La2RhCuSb4 (P-4m2)

La2RhCuSb4 was built from La2CoCuSb4 (P-4m2; itself made from LaCuSb2 by substitution) by replacing Co by Rh.

VASP relaxed the cell in PBEsol, with PBE PAW potentials (Cu, Rh_pv, Sb, La), a 500 eV cutoff, Gaussian smearing of 0.1 eV. A copy was also relaxed with the machine-learned potential PET-OMat-S.

Computing times, on virtual CPUs of a shared server
Method | k-points | One run
PBEsol (VASP) | 8×8×4 | 2.2 min on 6 CPUs
SCAN (VASP) | 8×8×4 | 9.9 min on 8 CPUs
PET-OMat-S | n/a | under 1 s on 1 CPU
One run is the wall time to compute the 8-atom cell from scratch, at fixed geometry with those k-points, plus any analysis of its bands, orbitals and charges, which differs between methods.

The density of states is a broadened average over interpolated bands, and can be 20% or more from the value at the Fermi level itself.

The crystal is tetragonal (P-4m2). Its primitive cell in POSCAR format:
La2RhCuSb4
1.0
-4.4305 0 0
0 -4.4305 0
0 0 9.9232
Rh Cu Sb La
1 1 4 2
Direct
0.5 0.5 0.5
0 0 0.5
0.5 0.5 0
0 0 0
0 0.5 0.3584
0.5 0 0.6416
0 0.5 0.7443
0.5 0 0.2557

Method | Formation energy (eV/atom) | Volume per atom (Å³) | Density of states at E_F (states/eV per atom)
PBEsol | −0.782 | 24.35 | 0.60
PET-OMat-S | −0.760 | 25.40 | n/a

It has no band gap in PBEsol.

At 0 K, PET-OMat-S finds a vibration that is very soft or unstable.